Relaxed structures: W2Mo2S7Te

In W2Mo2S7Te, one S atom in 14 (site 7 of 7) was replaced by P or As. All runs used one cell of 24 atoms, in which the atoms and the lattice relaxed.

W2Mo2S7Te (P1), relaxed in rVV10:
24
Lattice="1.1343 3.2584 -5.5072 -1.1348 3.2584 5.5071 13.1496 -1.6303 -0.1445" pbc="T T T"
S 12.208 1.628 -4.167
S 5.741 1.629 -3.599
Mo 4.06 3.258 -2.952
W 10.292 1.628 -2.652
S 8.563 3.257 -2.053
S 2.151 3.258 -1.465
S 11.649 -0.001 -1.425
S 11.649 3.258 -1.425
S 5.23 0 -0.819
S 5.23 3.258 -0.819
Mo 3.498 1.629 -0.26
Mo 3.497 4.888 -0.26
W 9.73 -0.001 0.099
W 9.73 3.258 0.099
S 8 1.628 0.699
S 8 4.887 0.699
Te 1.177 1.629 1.203
Te 1.177 4.887 1.203
S 11.073 1.628 1.34
S 4.607 1.629 1.908
Mo 2.926 3.258 2.555
W 9.157 1.628 2.856
S 7.429 3.257 3.454
S 1.017 3.258 4.042

P substituting for S (site 7 of 7) in W2Mo2S7Te (P1), 1 in 14, relaxed in rVV10:
24
Lattice="1.1448 3.2661 -5.5237 -1.1453 3.266 5.5235 13.064 -1.6346 -0.1899" pbc="T T T"
S 12.138 1.633 -4.215
S 5.718 1.618 -3.61
Mo 4.063 3.265 -2.958
W 10.221 1.632 -2.697
S 8.497 3.266 -2.096
S 11.575 0.001 -1.467
P 2.112 3.265 -1.475
S 11.575 3.264 -1.467
S 5.217 -0.001 -0.847
S 5.215 3.265 -0.837
Mo 3.503 1.642 -0.27
Mo 3.503 4.888 -0.27
W 9.655 -0.001 0.062
W 9.655 3.266 0.062
S 7.929 1.632 0.665
S 7.928 4.898 0.664
Te 1.168 1.628 1.191
Te 1.168 4.902 1.192
S 10.992 1.633 1.307
S 4.573 1.646 1.913
Mo 2.913 3.265 2.559
W 9.076 1.633 2.827
S 7.351 3.265 3.428
S 1.017 3.265 4.058

As substituting for S (site 7 of 7) in W2Mo2S7Te (P1), 1 in 14, relaxed in rVV10:
24
Lattice="1.1344 3.251 -5.5011 -1.1343 3.251 5.5011 13.206 -1.6251 -0.1329" pbc="T T T"
S 12.237 1.626 -4.156
S 5.807 1.625 -3.572
Mo 4.102 3.251 -2.951
W 10.321 1.626 -2.64
S 8.59 3.251 -2.043
As 1.919 3.251 -1.518
S 11.677 -0.001 -1.412
S 11.677 3.253 -1.412
S 5.277 0 -0.82
S 5.266 3.251 -0.825
Mo 3.564 1.654 -0.221
Mo 3.564 4.847 -0.221
W 9.755 0 0.107
W 9.755 3.252 0.108
S 8.025 1.626 0.706
S 8.025 4.877 0.707
Te 1.192 1.62 1.196
Te 1.192 4.882 1.196
S 11.102 1.626 1.348
S 4.673 1.626 1.929
Mo 2.998 3.251 2.523
W 9.183 1.626 2.86
S 7.456 3.252 3.458
S 1.116 3.251 4.057
